Relaxed structures: LaRuGe3

Films of LaRuGe3 with (100) faces were cut to different thicknesses. Each has the bulk's composition, and bare surfaces. The in-plane lattice was held at the bulk's, and all atoms relaxed.

LaRuGe3 (I4mm), relaxed in r2SCAN:
{"group": "I4mm", "cell": {"a": 4.435, "c": 10.144}, "sites": [["Ge", "2a", 0, 0, 0.4268], ["Ge", "4b", 0, 0.5, 0.2607], ["La", "2a", 0, 0, 0.0001], ["Ru", "2a", 0, 0, 0.6607]]}

LaRuGe3 (I4mm), relaxed in PBEsol:
{"group": "I4mm", "cell": {"a": 4.395, "c": 10.077}, "sites": [["Ge", "2a", 0, 0, 0.4256], ["Ge", "4b", 0, 0.5, 0.2612], ["La", "2a", 0, 0, 0.0008], ["Ru", "2a", 0, 0, 0.66]]}

The (100) surface of LaRuGe3 (I4mm), 4.4 Å film, relaxed in r2SCAN:
10
Lattice="10.1436 0 0 0 4.4353 0 0 0 15.1975" pbc="T T F"
Ge 2.679 0 6.339
Ge 7.679 0 6.378
Ru 1.597 2.218 6.594
Ge 9.252 2.218 6.627
La 5.258 2.218 6.688
La 0.186 0 8.509
Ge 4.18 0 8.57
Ru 6.669 0 8.603
Ge 2.607 2.218 8.819
Ge 7.751 2.218 8.858

The (100) surface of LaRuGe3 (I4mm), 4.4 Å film, relaxed in PBEsol:
10
Lattice="10.0774 0 0 0 4.3949 0 0 0 15.1975" pbc="T T F"
Ge 2.683 0 6.363
Ge 7.615 0 6.376
Ru 1.585 2.197 6.591
Ge 9.184 2.197 6.594
La 5.225 2.197 6.738
La 0.186 0 8.459
Ge 4.145 0 8.603
Ru 6.623 0 8.606
Ge 2.576 2.197 8.822
Ge 7.722 2.197 8.834

The (100) surface of LaRuGe3 (I4mm), 6.6 Å film, relaxed in r2SCAN:
15
Lattice="10.1436 0 0 0 4.4353 0 0 0 17.3949" pbc="T T F"
Ge 2.662 0 6.396
Ge 7.719 0 6.463
Ge 9.281 2.218 6.514
Ru 1.59 2.218 6.571
La 5.126 2.218 6.67
La 0.122 0 8.697
Ge 4.298 0 8.697
Ru 6.702 0 8.697
Ge 2.641 2.218 8.697
Ge 7.8 2.218 8.697
La 5.126 2.218 10.725
Ru 1.59 2.218 10.824
Ge 7.719 0 10.932
Ge 9.281 2.218 10.881
Ge 2.662 0 10.999

The (100) surface of LaRuGe3 (I4mm), 6.6 Å film, relaxed in PBEsol:
15
Lattice="10.0774 0 0 0 4.3949 0 0 0 17.3949" pbc="T T F"
Ge 2.653 0 6.426
Ge 7.663 0 6.47
Ge 9.223 2.197 6.518
Ru 1.579 2.197 6.573
La 5.111 2.197 6.703
La 0.112 0 8.697
Ge 4.244 0 8.697
Ru 6.643 0 8.697
Ge 2.626 2.197 8.697
Ge 7.75 2.197 8.697
La 5.111 2.197 10.692
Ru 1.579 2.197 10.821
Ge 7.663 0 10.925
Ge 9.223 2.197 10.877
Ge 2.653 0 10.969

The (100) surface of LaRuGe3 (I4mm), 8.8 Å film, relaxed in r2SCAN:
20
Lattice="10.1436 0 0 0 4.4353 0 0 0 19.5924" pbc="T T F"
Ge 2.631 0 6.4
Ge 7.771 0 6.426
Ge 9.322 2.218 6.499
Ru 1.601 2.218 6.583
La 5.119 2.218 6.707
La 0.04 0 8.664
Ge 4.304 0 8.724
Ru 6.693 0 8.653
Ge 2.632 2.218 8.731
Ge 7.743 2.218 8.702
Ge 2.671 0 10.891
Ge 7.703 0 10.861
Ru 1.621 2.218 10.939
La 5.112 2.218 10.928
Ge 9.376 2.218 10.869
La 0.047 0 12.886
Ru 6.673 0 13.01
Ge 4.25 0 13.093
Ge 2.699 2.218 13.166
Ge 7.702 2.218 13.192

The (100) surface of LaRuGe3 (I4mm), 8.8 Å film, relaxed in PBEsol:
20
Lattice="10.0774 0 0 0 4.3949 0 0 0 19.5924" pbc="T T F"
Ge 2.631 0 6.442
Ge 7.711 0 6.439
Ge 9.261 2.197 6.503
Ru 1.592 2.197 6.599
La 5.091 2.197 6.756
La 0.043 0 8.667
Ge 4.259 0 8.748
Ru 6.639 0 8.655
Ge 2.616 2.197 8.745
Ge 7.698 2.197 8.696
Ge 7.655 0 10.847
Ge 9.298 2.197 10.845
Ge 2.66 0 10.897
Ru 1.6 2.197 10.937
La 5.082 2.197 10.925
La 0.052 0 12.837
Ru 6.631 0 12.993
Ge 4.223 0 13.089
Ge 2.673 2.197 13.153
Ge 7.67 2.197 13.15
